Magnetic moments of Sc3Co2PtSn3 (P-62m)

The starting structure is that of ScPtSn (P-62c), with the Pt on one of its sites replaced by Co.

Method
VASP relaxed the atoms and the lattice in PBE, with PBE PAW potentials (Sc_sv, Co, Sn_d, Pt), a 520 eV cutoff, Gaussian smearing of 0.1 eV and 4×4×4 k-points along the computed cell's own vectors. The spins are collinear and spin–orbit coupling is left out, so no moment has an orbital part. An atom's moment is the part within a sphere round it, so the atoms' moments needn't add up to the cell's. In a test, such moments on V to Ni lay typically 0.2 to 0.4 μB from measured ordered moments. In a test, a search of spin orders like the one below ended with antiparallel spins for three in four known antiferromagnets, and with parallel ones for seven in eight ferromagnets.

Computing times, on virtual CPUs of a shared Intel Xeon server
Method | k-points | Work | Runs | Total CPU time
PBE (VASP) | 4×4×4 | 1 cell of 18 atoms, relaxed | 8 | 3.3 h
A total includes any relaxation, mostly from another method's geometry, and further runs for band edges, spin states, other properties or references, whose cells and meshes can differ.

The PBE formation energy is against the pure elements, each relaxed by the same method, and has no fitted corrections. In a test on known compounds, such values lay typically 0.05 eV per atom from measured enthalpies, and over 0.18 in one case of ten. It doesn't show whether the crystal is stable against other compounds.

Results
Net spin moment of the 18-atom cell: PBE gives 0.00 μB
Formation energy: PBE gives −0.616 eV/atom
Volume: PBE gives 18.54 Å³ per atom

In PBE the state given has antiparallel spins that cancel, and no gap or one of under 0.1 eV. Its spins started with sizes of 2.5 μB on Co. The crystal was first relaxed from a start with parallel spins, and two other patterns of signs were then tried at that geometry. The lower lay 6 meV per atom of Co below the first state, so it was relaxed in its turn and is the one given. The first had parallel spins, with a net moment of 0.72 μB for this cell. So small a difference leaves the true order open. The relaxation kept the symmetry of the atoms and their starting spins. Any distortions of under 0.02 Å were then averaged out. The crystal started in the space group P-62c and ended in P-62m. That change may belong to this one state at 0 K, and need not be seen in a sample.

Structure
The crystal is hexagonal (P-62m). Its 18-atom cell in extended XYZ format, in Å:
18
Lattice="7.4005 0 0 -3.7003 6.409 0 0 0 7.0367" pbc="T T T"
Sc 2.895 0 1.759
Sc 2.253 3.902 1.759
Sc -1.447 2.507 1.759
Sc 2.895 0 5.278
Sc 2.253 3.902 5.278
Sc -1.447 2.507 5.278
Co 3.7 2.136 0
Co 0 4.273 3.518
Co 0 4.273 0
Co 3.7 2.136 3.518
Sn 1.066 1.846 0
Sn -2.635 4.563 0
Sn -2.635 4.563 3.518
Sn 5.269 0 3.518
Sn 1.066 1.846 3.518
Sn 5.269 0 0
Pt 0 0 5.278
Pt 0 0 1.759

Spin moments in μB, in the same order of atoms:
PBE: 0.00 0.00 0.00 0.00 0.00 0.00 0.52 −0.52 −0.52 0.52 0.00 0.00 0.00 0.00 0.00 0.00 0.00 0.00